Tetragonal Ti2RhPtCuAgAl2 from first principles

Ti2RhPtCuAgAl2 was built from Ti2RhPtCu2Al2 (P-4m2) by replacing 50% of the Cu by Ag in an ordered pattern.

The geometry is from r2SCAN (our DFT code, 500 eV cutoff) under symmetry constraints. Single-point runs followed with the hybrid HISS+SOC (our DFT code). Values from the hybrid HSE06 (our DFT code) follow a separate relaxation.

Computing times, on virtual CPUs of a shared Intel Xeon server
Method | k-points | One run
r2SCAN (our DFT code) | 5×5×5 | 3.3 min on 1 CPU
r2SCAN (VASP) | 5×5×5 | not given
r2SCAN-L (VASP) | 5×5×5 | not given
r2SCAN+SOC (our DFT code) | 5×5×5 | 4.3 min on 2 CPUs
HISS+SOC (our DFT code) | 5×5×5 | 12 min on 16 CPUs
HSE06 (our DFT code) | 5×5×5 | 2.4 min on 8 CPUs
One run is the wall time to compute the 16-atom cell from scratch, at fixed geometry with those k-points, plus any analysis of its bands, orbitals and charges, which differs between methods.

HSE06 tends to make a metal's bands too wide and its moments too large, so a GGA is often nearer to measurement. HISS+SOC tends to make a metal's bands too wide and its moments too large, so a GGA is often nearer to measurement. HISS is a doubly range-separated hybrid on PBE, with exact exchange only at middle range. The density of states is a broadened average over interpolated bands, and can be 20% or more from the value at the Fermi level itself. The k-mesh alone can make changes of about 3% in the density of states, so its trend here is hardly resolved.

Property | r2SCAN | HSE06 | HISS+SOC
Formation energy (eV/atom) | −0.644 | −0.697 | n/a
Volume per atom (Å³) | 14.72 | 14.70 | n/a
Density of states within 0.4 eV of E_F (states/eV per atom) | 0.54 | 0.42 | 0.39

It has no band gap in r2SCAN. It has none in HISS+SOC or HSE06 either.

At 0 K, the machine-learned potential PET-OMat-S finds no imaginary vibration in a supercell of 64 atoms.

The crystal is tetragonal (I-4). Its primitive cell in extended XYZ format, in Å:
16
Lattice="-4.3795 4.3795 0 -4.3795 -4.3795 0 4.3795 0 6.1418" pbc="T T T"
Al 0.046 2.235 4.626
Al -0.046 -2.235 4.626
Al -6.524 -0.046 1.516
Al -2.235 0.046 1.516
Ti -4.429 -2.133 1.512
Ti -4.33 2.133 1.512
Ti 2.247 0.049 4.63
Ti -2.247 -0.049 4.63
Ag -2.19 -2.19 0
Ag 0 0 3.071
Cu -2.19 2.19 0
Cu -4.379 0 3.071
Rh 0 0 0.013
Rh 0 0 6.129
Pt -2.19 -2.19 3.057
Pt -2.19 2.19 3.085